Relaxed structures: CdZnSe2

One point defect at a time was put into CdZnSe2: Se vacancy (site 2 of 2); Cd vacancy; Cd interstitial. The perfect cell has 32 atoms. Its lattice was held, and the atoms relaxed.

CdZnSe2 (Pmc21), relaxed in RPBE (SIESTA):
{"group": "Pmc2_1", "cell": {"a": 4.29, "b": 7.472, "c": 7.033}, "sites": [["Cd", "2b", 0.5, 0.172, 0.0024], ["Se", "2a", 0, 0.3486, 0.8605], ["Se", "2b", 0.5, 0.1779, 0.3898], ["Zn", "2a", 0, 0.3371, 0.4974]]}

A neutral Se vacancy (site 2 of 2) in CdZnSe2 (Pmc21), 32-atom cell, relaxed in PBE (Quantum ESPRESSO):
31
Lattice="0 7.3257 6.9057 0 -7.3257 6.9057 8.384 0 6.9057" pbc="T T T"
Zn 0 2.03 3.241
Cd 2.255 -1.251 3.481
Se 2.117 1.347 4.228
Se 0 -2.487 4.342
Zn 4.165 -2.488 6.834
Zn 0 -2.339 6.83
Cd 6.285 1.31 6.787
Cd 2.111 1.209 6.94
Zn 0 4.942 7.475
Se 2.102 -1.341 7.694
Se 6.245 -1.258 7.672
Se 2.139 6.068 7.672
Se 0 -4.711 7.798
Se 0 2.56 7.884
Se 4.195 2.582 7.854
Zn 4.224 -4.769 10.358
Cd 6.129 -1.251 10.387
Zn 0 2.487 10.426
Zn 4.16 2.557 10.358
Cd 1.407 -1.442 10.475
Se 6.281 -6.03 11.044
Se 2.103 1.296 11.044
Se 6.267 1.347 11.134
Se 3.93 -2.479 11.27
Se 4.454 4.847 11.27
Zn 4.219 -2.488 13.74
Cd 2.099 1.31 13.693
Cd 6.273 1.209 13.845
Se 6.282 -1.341 14.6
Se 4.189 2.582 14.76
Cd 6.977 -1.442 17.381

A neutral Se vacancy (site 2 of 2) in CdZnSe2 (Pmc21), 32-atom cell, relaxed in RPBE (SIESTA):
31
Lattice="0 7.4724 7.0334 0 -7.4724 7.0334 8.5793 0 7.0334" pbc="T T T"
Zn 0 2.014 3.299
Cd 2.328 -1.288 3.545
Se 2.176 1.347 4.317
Se 0 -2.512 4.398
Zn 0 -2.349 6.949
Cd 6.441 1.345 6.918
Zn 4.269 -2.542 6.953
Cd 2.161 1.235 7.076
Zn 0 5.036 7.643
Se 2.157 -1.358 7.83
Se 6.389 -1.272 7.825
Se 2.19 6.201 7.825
Se 0 -4.803 7.936
Se 0 2.59 8.037
Se 4.294 2.618 7.991
Zn 4.322 -4.861 10.561
Cd 1.412 -1.444 10.635
Cd 6.251 -1.288 10.578
Zn 0 2.534 10.644
Zn 4.257 2.612 10.561
Se 6.427 -6.155 11.262
Se 2.153 1.317 11.262
Se 6.404 1.347 11.35
Se 4.004 -2.516 11.465
Se 4.576 4.957 11.465
Zn 4.31 -2.542 13.987
Cd 2.139 1.345 13.951
Cd 6.418 1.235 14.109
Se 6.423 -1.358 14.863
Se 4.285 2.618 15.024
Cd 7.167 -1.444 17.668

A neutral Cd vacancy in CdZnSe2 (Pmc21), 32-atom cell, spin-polarized, relaxed in PBE (Quantum ESPRESSO):
31
Lattice="0 7.3257 6.9057 0 -7.3257 6.9057 8.384 0 6.9057" pbc="T T T"
Cd 2.096 -1.146 3.472
Zn 0.067 2.447 3.487
Se 0.014 -2.564 4.424
Se 2.096 1.341 4.352
Zn 0.055 -2.463 6.936
Zn 4.137 -2.463 6.936
Cd 6.171 1.27 6.901
Zn 0.02 4.79 6.944
Se 2.096 -1.25 7.617
Se 6.286 -1.336 7.658
Se 2.096 6.02 7.68
Se 0.192 2.502 7.838
Se 4 2.502 7.838
Cd 2.096 -1.248 10.271
Zn 0.011 2.495 10.297
Zn 4.181 2.495 10.297
Zn 4.125 -4.878 10.392
Cd 6.291 -1.251 10.351
Se 6.287 -5.989 11.106
Se 2.096 1.318 11.119
Se 6.289 1.337 11.106
Se 0.011 -2.562 11.336
Se 4.181 -2.562 11.336
Se 4.178 4.761 11.33
Zn 4.172 -2.535 13.85
Cd 2.096 1.259 13.793
Cd 6.405 1.27 13.806
Se 6.29 -1.336 14.564
Se 8.348 -4.775 14.787
Se 4.228 2.551 14.787
Cd 6.285 -1.251 17.257

A neutral Cd vacancy in CdZnSe2 (Pmc21), 32-atom cell, spin-polarized, relaxed in RPBE (SIESTA):
31
Lattice="0 7.4724 7.0334 0 -7.4724 7.0334 8.5793 0 7.0334" pbc="T T T"
Cd 2.145 -1.188 3.536
Zn 0.057 2.5 3.565
Se 2.145 1.352 4.417
Se 0.013 -2.604 4.495
Cd 6.334 1.295 7.025
Zn 0.06 -2.506 7.072
Zn 4.23 -2.506 7.072
Zn 0.018 4.898 7.081
Se 6.43 -1.354 7.807
Se 2.145 -1.254 7.758
Se 2.145 6.149 7.828
Se 0.172 2.541 7.969
Se 4.118 2.541 7.969
Cd 2.145 -1.28 10.459
Cd 6.439 -1.279 10.544
Zn 0.015 2.536 10.495
Zn 4.275 2.536 10.495
Zn 4.233 -4.973 10.598
Se 6.438 -6.12 11.314
Se 2.145 1.332 11.326
Se 6.431 1.353 11.314
Se 0.01 -2.593 11.537
Se 4.28 -2.593 11.537
Se 4.277 4.869 11.528
Cd 2.145 1.28 14.042
Zn 4.272 -2.574 14.115
Cd 6.535 1.295 14.058
Se 6.439 -1.354 14.84
Se 8.553 -4.884 15.057
Se 4.316 2.588 15.057
Cd 6.43 -1.279 17.577

A neutral Cd interstitial in CdZnSe2 (Pmc21), 32-atom cell, relaxed in PBE (Quantum ESPRESSO):
33
Lattice="0 7.3257 6.9057 0 -7.3257 6.9057 8.384 0 6.9057" pbc="T T T"
Cd 2.085 -1.232 3.405
Zn 0 2.48 3.484
Se 2.233 1.403 4.129
Se 0 -2.721 4.39
Cd 0 -0.026 5.504
Zn 0 -2.513 6.948
Zn 4.199 -2.452 6.929
Cd 2.143 1.29 6.91
Cd 6.289 1.271 6.887
Zn 0 4.87 6.949
Se 6.292 -1.292 7.649
Se 2.092 6.033 7.649
Se 2.132 -1.339 7.726
Se 0 -4.772 7.9
Se 0 2.605 7.899
Se 4.191 2.595 7.856
Zn 4.324 -4.796 10.329
Cd 6.299 -1.232 10.311
Zn 0 2.333 10.343
Zn 4.06 2.53 10.329
Cd 2.124 -1.32 10.386
Se 6.151 1.403 11.035
Se 6.301 -6.071 11.123
Se 2.083 1.255 11.123
Se 0 -2.583 11.369
Se 4.258 -2.552 11.356
Se 4.126 4.774 11.356
Zn 4.185 -2.452 13.835
Cd 2.095 1.271 13.792
Cd 6.241 1.29 13.816
Se 6.252 -1.339 14.632
Se 4.193 2.595 14.762
Cd 6.26 -1.32 17.291

A neutral Cd interstitial in CdZnSe2 (Pmc21), 32-atom cell, relaxed in RPBE (SIESTA):
33
Lattice="0 7.4724 7.0334 0 -7.4724 7.0334 8.5793 0 7.0334" pbc="T T T"
Cd 2.126 -1.257 3.476
Zn 0 2.511 3.569
Se 2.294 1.424 4.202
Se 0 -2.769 4.453
Cd 0 -0.01 5.627
Cd 2.201 1.325 7.028
Cd 6.444 1.304 7.019
Zn 0 -2.553 7.074
Zn 4.297 -2.492 7.066
Zn 0 4.974 7.083
Se 6.44 -1.304 7.8
Se 2.139 6.169 7.8
Se 2.183 -1.35 7.871
Se 0 -4.872 8.042
Se 0 2.637 8.025
Se 4.291 2.636 7.99
Zn 4.443 -4.894 10.522
Cd 6.453 -1.257 10.509
Zn 0 2.357 10.532
Zn 4.136 2.578 10.522
Cd 2.177 -1.362 10.575
Se 6.285 1.424 11.236
Se 6.45 -6.215 11.337
Se 2.129 1.258 11.337
Se 0 -2.626 11.566
Se 4.362 -2.59 11.555
Se 4.217 4.883 11.555
Zn 4.282 -2.492 14.099
Cd 2.136 1.304 14.052
Cd 6.379 1.325 14.061
Se 6.397 -1.35 14.904
Se 4.288 2.636 15.024
Cd 6.403 -1.362 17.608
